Relaxed structures: MoGe2

A uniaxial stress strained MoGe2 along [100]. Positive strain is tensile. The atoms and the rest of the lattice relaxed, so that the only stress is the imposed one.

MoGe2 (I4/mmm), relaxed in vdW-DF-cx (VASP):
{"group": "I4/mmm", "cell": {"a": 3.319, "c": 8.264}, "sites": [["Ge", "4e", 0, 0, 0.3383], ["Mo", "2a", 0, 0, 0]]}

MoGe2 (I4/mmm), -1.5% uniaxial strain along [100], relaxed in r2SCAN (VASP):
{"group": "Immm", "cell": {"a": 3.27, "b": 3.333, "c": 8.214}, "sites": [["Ge", "4i", 0, 0, 0.3383], ["Mo", "2a", 0, 0, 0]]}

MoGe2 (I4/mmm), -1.5% uniaxial strain along [100], relaxed in PBEsol (GPAW):
{"group": "Immm", "cell": {"a": 3.247, "b": 3.312, "c": 8.214}, "sites": [["Ge", "4i", 0, 0, 0.3378], ["Mo", "2a", 0, 0, 0]]}

MoGe2 (I4/mmm), -1.5% uniaxial strain along [100], relaxed in vdW-DF-cx (VASP):
{"group": "Immm", "cell": {"a": 3.269, "b": 3.334, "c": 8.288}, "sites": [["Ge", "4i", 0, 0, 0.3383], ["Mo", "2a", 0, 0, 0]]}

MoGe2 (I4/mmm), +1.5% uniaxial strain along [100], relaxed in r2SCAN (VASP):
{"group": "Immm", "cell": {"a": 3.308, "b": 3.37, "c": 8.173}, "sites": [["Ge", "4i", 0, 0, 0.3383], ["Mo", "2a", 0, 0, 0]]}

MoGe2 (I4/mmm), +1.5% uniaxial strain along [100], relaxed in PBEsol (GPAW):
{"group": "Immm", "cell": {"a": 3.282, "b": 3.346, "c": 8.17}, "sites": [["Ge", "4i", 0, 0, 0.3377], ["Mo", "2a", 0, 0, 0]]}

MoGe2 (I4/mmm), +1.5% uniaxial strain along [100], relaxed in vdW-DF-cx (VASP):
{"group": "Immm", "cell": {"a": 3.304, "b": 3.369, "c": 8.243}, "sites": [["Ge", "4i", 0, 0, 0.3382], ["Mo", "2a", 0, 0, 0]]}

MoGe2 (I4/mmm), +3% uniaxial strain along [100], relaxed in r2SCAN (VASP):
{"group": "Immm", "cell": {"a": 3.295, "b": 3.42, "c": 8.156}, "sites": [["Ge", "4i", 0, 0, 0.3383], ["Mo", "2a", 0, 0, 0]]}

MoGe2 (I4/mmm), +3% uniaxial strain along [100], relaxed in PBEsol (GPAW):
{"group": "Immm", "cell": {"a": 3.268, "b": 3.396, "c": 8.153}, "sites": [["Ge", "4i", 0, 0, 0.3378], ["Mo", "2a", 0, 0, 0]]}

MoGe2 (I4/mmm), +3% uniaxial strain along [100], relaxed in vdW-DF-cx (VASP):
{"group": "Immm", "cell": {"a": 3.29, "b": 3.419, "c": 8.225}, "sites": [["Ge", "4i", 0, 0, 0.3382], ["Mo", "2a", 0, 0, 0]]}

MoGe2 (I4/mmm), +3% uniaxial strain along [100], other dimensions held, relaxed in r2SCAN (VASP):
{"group": "Immm", "cell": {"a": 3.32, "b": 3.42, "c": 8.192}, "sites": [["Ge", "4i", 0, 0, 0.3386], ["Mo", "2a", 0, 0, 0]]}

MoGe2 (I4/mmm), +3% uniaxial strain along [100], other dimensions held, relaxed in PBEsol (GPAW):
{"group": "Immm", "cell": {"a": 3.297, "b": 3.396, "c": 8.19}, "sites": [["Ge", "4i", 0, 0, 0.338], ["Mo", "2a", 0, 0, 0]]}

MoGe2 (I4/mmm), +3% uniaxial strain along [100], other dimensions held, relaxed in vdW-DF-cx (VASP):
{"group": "Immm", "cell": {"a": 3.319, "b": 3.419, "c": 8.263}, "sites": [["Ge", "4i", 0, 0, 0.3385], ["Mo", "2a", 0, 0, 0]]}
